Ni2Sb2S3Se3 (R3)

Ni2Sb2S3Se3 was modelled from Mn2P2S3Se3 (R3; itself made from MnPSe3 by substitution) by replacing Mn by Ni, then replacing P by Sb.

Method
VASP relaxed the cell in r2SCAN+rVV10, with PBE PAW potentials (S, Ni, Se, Sb), a 450 eV cutoff, Gaussian smearing of 0.1 eV.

Computing times, on virtual CPUs of a shared Intel Xeon server
Method | k-points | One run
r2SCAN+rVV10 (VASP) | 6×6×6 | 5.8 min on 16 CPUs
One run is the wall time to compute the 10-atom cell from scratch, at fixed geometry with those k-points, plus any analysis of its bands, orbitals and charges, which differs between methods.

An atom moved by 1.7 Å as the cell relaxed, so its bonds may not be those that it was built with. The properties listed below are for a state with no moment on Ni. The formation energy's elemental references include the S8 molecule. The density of states is a broadened average over interpolated bands, and can be 20% or more from the value at the Fermi level itself.

Properties
Formation energy (eV/atom): r2SCAN+rVV10 gives −0.230
Volume per atom (Å³): r2SCAN+rVV10 gives 21.56
Density of states at E_F (states/eV per atom): r2SCAN+rVV10 gives 0.53

It has no band gap in r2SCAN+rVV10. Local-orbital optB88-vdW in the program SIESTA disagrees on the volume per atom, giving 23.38 Å³.

Structure
{"space_group": "R3 (No. 146, hexagonal axes)", "abc_angstrom": [6.201, 6.201, 19.427], "angles": [90, 90, 120], "sites": [["Sb", "3a", 0, 0, 0.3522], ["Sb", "3a", 0, 0, 0.5288], ["S", "9b", 0.3341, 0.0486, 0.2514], ["Ni", "3a", 0, 0, 0.1834], ["Ni", "3a", 0, 0, 0.8524], ["Se", "9b", 0.3341, 0.3099, 0.1097]]}